Relaxed structures: MoSSe

In strained MoSSe, one S atom in 12 was replaced by P, As or Br. All runs used one cell of 36 atoms, in which the atoms and the lattice normal to the strained plane relaxed.

P substituting for S in MoSSe (R3m), under -3% of biaxial strain in the (0001) plane (on the ordered crystal's own axes), 1 in 12, relaxed in PBE+D3(BJ):
36
Lattice="6.2386 1.802 6.1181 -1.5587 6.3038 -6.1181 -7.8012 -0.8999 6.1208" pbc="T T T"
Mo -1.56 6.304 -6.039
Se -4.68 4.5 -1.672
Se -1.555 4.507 -1.693
Mo -4.672 2.698 0.072
Mo -1.557 2.706 0.06
Mo 1.557 2.709 0.066
Mo -6.239 5.404 0.085
Mo -3.116 5.402 0.063
Mo -0.001 5.405 0.055
Mo 3.112 5.403 0.066
S -3.109 1.795 1.616
S 0.001 1.804 1.62
S -4.675 4.5 1.624
S -1.557 4.504 1.614
S 1.552 4.508 1.617
S 0.001 7.202 1.614
S 3.118 7.203 1.62
P -7.802 4.504 1.671
Se -7.797 0.902 4.441
Se -4.684 0.903 4.447
Se -1.565 0.904 4.444
Se 1.558 0.895 4.425
Se -6.245 3.606 4.429
Se -3.124 3.605 4.447
Se 0.002 3.606 4.446
Se 3.118 3.604 4.44
Se -4.68 6.302 4.441
Se -1.56 6.304 4.465
Mo -3.127 1.805 6.19
Mo 0.002 1.8 6.182
Mo 3.117 1.797 6.179
Mo -1.561 4.503 6.203
S -4.689 0.905 7.743
S -1.561 0.901 7.734
S -3.128 3.608 7.743
S 0.004 3.601 7.742

As substituting for S in MoSSe (R3m), under -3% of biaxial strain in the (0001) plane (on the ordered crystal's own axes), 1 in 12, relaxed in PBE+D3(BJ):
36
Lattice="6.2399 1.8013 6.1484 -1.56 6.3046 -6.1484 -7.7998 -0.9007 6.1484" pbc="T T T"
Se -4.677 4.499 -1.683
Se -1.56 4.504 -1.69
Mo -0.013 0.008 0.069
Mo -4.673 2.698 0.066
Mo -1.558 2.706 0.059
Mo 1.557 2.706 0.063
Mo -6.227 5.41 0.072
Mo -3.117 5.403 0.06
Mo -0.001 5.404 0.052
Mo 3.115 5.404 0.063
S -3.112 1.797 1.613
S -0.001 1.806 1.617
S -4.674 4.5 1.618
S -1.557 4.505 1.613
S 1.555 4.506 1.612
S 0 7.202 1.613
S 3.116 7.204 1.617
As -7.803 4.505 1.81
Se -7.798 0.904 4.46
Se -4.682 0.903 4.465
Se -1.562 0.902 4.466
Se 1.559 0.9 4.458
Se -6.238 3.602 4.461
Se -3.123 3.603 4.465
Se 0.005 3.602 4.466
Se 3.119 3.603 4.465
Se -4.682 6.302 4.46
Se -1.559 6.304 4.505
Mo -3.125 1.804 6.21
Mo 0.003 1.799 6.209
Mo 3.117 1.797 6.207
Mo -1.558 4.489 6.22
S -4.684 0.906 7.765
S -1.561 0.901 7.759
S -3.127 3.604 7.765
S 0.006 3.599 7.766

Br substituting for S in MoSSe (R3m), under -3% of biaxial strain in the (0001) plane (on the ordered crystal's own axes), 1 in 12, relaxed in PBE+D3(BJ):
36
Lattice="6.2386 1.802 6.3036 -1.5587 6.3038 -6.3036 -7.8011 -0.8999 6.306" pbc="T T T"
Se -4.682 4.511 -1.701
Se -1.566 4.497 -1.687
Mo -0.034 0.02 0.066
Mo -4.695 2.711 0.058
Mo -1.56 2.705 0.064
Mo 1.561 2.686 0.063
Mo -6.207 5.418 0.062
Mo -3.117 5.405 0.059
Mo -0.002 5.405 0.062
Mo 3.135 5.411 0.063
S -3.13 1.807 1.622
S -0.013 1.822 1.632
S -4.656 4.507 1.627
S -1.56 4.508 1.628
S 1.566 4.5 1.62
S -0.004 7.203 1.628
S 3.095 7.206 1.632
Br -7.799 4.503 1.856
Se -7.806 0.899 4.61
Se -4.68 0.893 4.604
Se -1.563 0.902 4.598
Se 1.561 0.909 4.616
Se -6.23 3.597 4.628
Se -3.113 3.606 4.604
Se -0.009 3.601 4.603
Se 3.115 3.605 4.611
Se -4.681 6.31 4.61
Se -1.565 6.307 4.65
Mo -3.121 1.802 6.361
Mo 0 1.799 6.363
Mo 3.116 1.8 6.368
Mo -1.557 4.469 6.365
S -4.667 0.913 7.931
S -1.558 0.899 7.927
S -3.124 3.585 7.931
S 0.008 3.581 7.931
